Crystal record: Sr3SSe2 (P-3m1)

The starting structure is a calculated one from the Open Quantum Materials Database.

We optimised the atoms and lattice with plane-wave r2SCAN in VASP, keeping the symmetry. We then ran the hybrid HSE06 (VASP) on the result.

Computing times, on virtual CPUs of a shared Intel Xeon server
Method | k-points | One run
r2SCAN (VASP) | 7×7×3 | not given
GLLB-SC (GPAW) | 7×7×3 | 86 s on 2 CPUs
mTASK (VASP) | 7×7×3 | not given
r2SCANh (VASP) | 4×4×2 | not given
HSE06 (VASP) | 4×4×2 | not given
One run is the wall time to compute the 6-atom cell from scratch, at fixed geometry with those k-points, plus any analysis of its bands, orbitals and charges, which differs between methods.

The formation energy's elemental references include the S8 molecule. A mobility here is the drift mobility that phonons alone allow, with no impurities, defects or alloy disorder; a Hall mobility can be 0.6 to 2 times that. It is from the Boltzmann equation at the r2SCAN geometry, with bands fitted to a separate HSE06 run and spin–orbit coupling added. The phonons and couplings are PBEsol's, as the program for them takes no meta-GGA. The phonons are adjusted to match the speeds of sound and zone-centre vibrations of r2SCAN (VASP), and PBEsol's permittivity is lowered by a rule tuned to measured ones. In tests with r2SCAN the mobility was 0.7 to 1.2 times the highest measured one for the purest crystals (Si, Ge, GaAs and InP). Across 33 crystals this ratio was typically 1.3, as it was with PBEsol, and between 0.8 and 5 in four cases out of five. A change of under about 10% can be numerical.

Trigonal, P-3m1 (No. 164), with a = 4.384 Å, c = 10.747 Å
S 1b (0, 0, 1/2)
Se 2d (2/3, 1/3, 0.1703)
Sr 1a (0, 0, 0), 2d (1/3, 2/3, 0.3406)

At 0 K, r2SCAN finds no imaginary vibration at the zone centre.

Property | r2SCAN | HSE06
Band gap (eV) | 2.67 | 3.16
Formation energy (eV/atom) | −2.402 | n/a
Volume per atom (Å³) | 29.81 | n/a
Electron mobility at 300 K (mean over directions), in cm²/(V s) | 50.2 | n/a

In r2SCAN the gap is indirect; the valence edge is mainly Se p; the conduction edge is mainly Sr d. GLLB-SC in the program GPAW disagrees on the band gap, giving 4.53 eV. mTASK in the program VASP disagrees on the band gap, giving 4.27 eV.